Computed properties of C18H12Cl4 (P-1)

This crystal was modelled from C18H12F4 (P-1) by replacing F by Cl.

Method
We optimised the atoms and lattice with plane-wave r2SCAN+D3(BJ) in our DFT code, keeping the symmetry. We then ran the hybrid LC-ωPBE (our DFT code) on the result.

Computing times, on virtual CPUs of a shared AMD EPYC server
Method | k-points | One run
r2SCAN+D3(BJ) (our DFT code) | 3×3×3 | 60 s on 1 CPU
r2SCAN+D3(BJ) (VASP) | 3×3×3 | not given
TM (VASP) | 3×3×3 | not given
r2SCAN+rVV10 (our DFT code) | 3×3×3 | 45 s on 1 CPU
LC-ωPBE (our DFT code) | 2×2×2 | 1.9 min on 1 CPU
HSE06+D3(BJ) (our DFT code) | 3×3×3 | 80 s on 2 CPUs
One run is the wall time to compute the 34-atom cell from scratch, at fixed geometry with those k-points, plus any analysis of its bands, orbitals and charges, which differs between methods. Semilocal runs correct the energies, forces and stresses of HSE06+D3(BJ) (our DFT code) for a coarse k-mesh, and a single run's time leaves them out.

The cell's proportions changed by 23% as it relaxed. The formation energy's elemental references include diamond-cubic C. LC-ωPBE is a long-range-corrected hybrid that was made for molecules, and leaves out a solid's screening. LC-ωPBE typically makes a semiconductor's gap 4.5 eV too wide.

Structure
The crystal is triclinic, P-1 (No. 2), with a = 7.254 Å, b = 7.301 Å, c = 8.364 Å, α = 77.6°, β = 85.0°, γ = 66.8°. Its sites are H 2i (0.809, 0.151, 0.482), 2i (0.709, 0.292, 0.195), 2i (0.373, 0.116, 0.735), 2i (0.131, 0.543, 0.228), 2i (0.126, 0.955, 0.260), 2i (0.002, 0.208, 0.006); C 2i (0.232, 0.688, 0.564), 2i (0.712, 0.390, 0.274), 2i (0.664, 0.596, 0.213), 2i (0.336, 0.276, 0.687), 2i (0.281, 0.358, 0.525), 2i (0.223, 0.566, 0.457), 2i (0.152, 0.648, 0.291), 2i (0.104, 0.841, 0.207), 2i (0.024, 0.905, 0.046); Cl 2i (0.609, 0.694, 0.007), 2i (0.282, 0.192, 0.404).

Properties
Property | Method and value
Band gap (eV) | r2SCAN+D3(BJ) gives 1.44, LC-ωPBE gives 6.49
Formation energy (eV/atom) | r2SCAN+D3(BJ) gives −0.072
Volume per atom (Å³) | r2SCAN+D3(BJ) gives 11.70
Harmonic-mean electron mass (m_e) | r2SCAN+D3(BJ) gives 0.580

In r2SCAN+D3(BJ) the gap is nearly direct; the valence edge is mainly C p; the conduction edge is mainly C p.

Stability
At 0 K, rVV10 in our DFT code finds almost no stiffness against one strain.